Relaxed structures: YSc2PtGa3Ge2

Films of YSc2PtGa3Ge2 with (010) faces were cut to different thicknesses. Each has the bulk's composition, and bare surfaces. Indices refer to the conventional cell of the ordered crystal (Amm2). On the hexagonal axes of the simpler crystal in which Sc and Y aren't told apart, (010) is of the type {10-10}. The in-plane lattice was held at the bulk's, and all atoms relaxed.

The (010) surface of YSc2PtGa3Ge2 (Amm2), 5.9 Å film, relaxed in r2SCAN:
9
Lattice="4.1075 0 0 0 6.673 0 0 0 17.9543" pbc="T T F"
Sc 0 5.848 6.662
Ge 2.054 4.004 6.872
Ga 2.054 1.295 7.471
Pt 0 0.464 8.977
Y 0 3.3 8.977
Ga 2.054 5.517 8.977
Ga 2.054 1.295 10.484
Ge 2.054 4.004 11.082
Sc 0 5.848 11.292

The (010) surface of YSc2PtGa3Ge2 (Amm2), 5.9 Å film, relaxed in PBEsol:
9
Lattice="4.0773 0 0 0 6.6349 0 0 0 17.9543" pbc="T T F"
Sc 0 5.814 6.677
Ge 2.039 3.97 6.876
Ga 2.039 1.3 7.481
Pt 0 0.461 8.977
Y 0 3.285 8.977
Ga 2.039 5.479 8.977
Ga 2.039 1.3 10.473
Ge 2.039 3.97 11.078
Sc 0 5.814 11.277

The (010) surface of YSc2PtGa3Ge2 (Amm2), 11.9 Å film, relaxed in r2SCAN:
18
Lattice="4.1075 0 0 0 6.673 0 0 0 23.8921" pbc="T T F"
Sc 0 5.96 6.708
Ge 2.054 4.054 6.847
Ga 2.054 1.298 7.368
Y 0 3.309 8.847
Ga 2.054 5.566 8.982
Pt 0 0.454 9.138
Ga 2.054 1.312 10.379
Ge 2.054 3.863 10.996
Sc 0 5.757 11.53
Sc 0 2.421 12.362
Ge 2.054 0.527 12.896
Ga 2.054 4.648 13.513
Pt 0 3.791 14.754
Ga 2.054 2.229 14.91
Y 0 6.646 15.045
Ga 2.054 4.634 16.524
Ge 2.054 0.718 17.045
Sc 0 2.624 17.184

The (010) surface of YSc2PtGa3Ge2 (Amm2), 11.9 Å film, relaxed in PBEsol:
18
Lattice="4.0773 0 0 0 6.6349 0 0 0 23.8921" pbc="T T F"
Sc 0 5.909 6.746
Ge 2.039 4.016 6.879
Ga 2.039 1.291 7.418
Y 0 3.296 8.892
Ga 2.039 5.527 8.998
Pt 0 0.456 9.144
Ga 2.039 1.315 10.401
Ge 2.039 3.85 11.004
Sc 0 5.735 11.528
Sc 0 2.417 12.365
Ge 2.039 0.533 12.888
Ga 2.039 4.632 13.492
Pt 0 3.773 14.748
Ga 2.039 2.209 14.894
Y 0 6.613 15
Ga 2.039 4.609 16.474
Ge 2.039 0.699 17.013
Sc 0 2.591 17.146

The (010) surface of YSc2PtGa3Ge2 (Amm2), 17.8 Å film, relaxed in r2SCAN:
27
Lattice="4.1075 0 0 0 6.673 0 0 0 29.83" pbc="T T F"
Sc 0 5.988 6.716
Ge 2.054 4.079 6.868
Ga 2.054 1.343 7.371
Y 0 3.34 8.87
Ga 2.054 5.604 8.988
Pt 0 0.494 9.119
Ga 2.054 1.343 10.374
Ge 2.054 3.881 11.021
Sc 0 5.813 11.473
Sc 0 2.447 12.403
Ge 2.054 0.511 12.875
Ga 2.054 4.594 13.48
Ga 2.054 2.183 14.915
Pt 0 3.718 14.915
Y 0 6.613 14.915
Ga 2.054 4.594 16.35
Ge 2.054 0.511 16.955
Sc 0 2.447 17.427
Sc 0 5.813 18.357
Ge 2.054 3.881 18.809
Ga 2.054 1.343 19.456
Pt 0 0.494 20.711
Ga 2.054 5.604 20.841
Y 0 3.34 20.96
Ga 2.054 1.343 22.458
Ge 2.054 4.079 22.962
Sc 0 5.988 23.114

The (010) surface of YSc2PtGa3Ge2 (Amm2), 17.8 Å film, relaxed in PBEsol:
27
Lattice="4.0773 0 0 0 6.6349 0 0 0 29.83" pbc="T T F"
Sc 0 5.926 6.776
Ge 2.039 4.035 6.92
Ga 2.039 1.327 7.447
Y 0 3.319 8.935
Ga 2.039 5.556 9.028
Pt 0 0.486 9.149
Ga 2.039 1.341 10.416
Ge 2.039 3.865 11.045
Sc 0 5.784 11.502
Sc 0 2.444 12.425
Ge 2.039 0.521 12.887
Ga 2.039 4.589 13.489
Ga 2.039 2.174 14.915
Pt 0 3.715 14.915
Y 0 6.59 14.915
Ga 2.039 4.589 16.341
Ge 2.039 0.521 16.943
Sc 0 2.444 17.405
Sc 0 5.784 18.328
Ge 2.039 3.865 18.785
Ga 2.039 1.341 19.414
Pt 0 0.486 20.681
Ga 2.039 5.556 20.802
Y 0 3.319 20.895
Ga 2.039 1.327 22.383
Ge 2.039 4.035 22.91
Sc 0 5.926 23.054
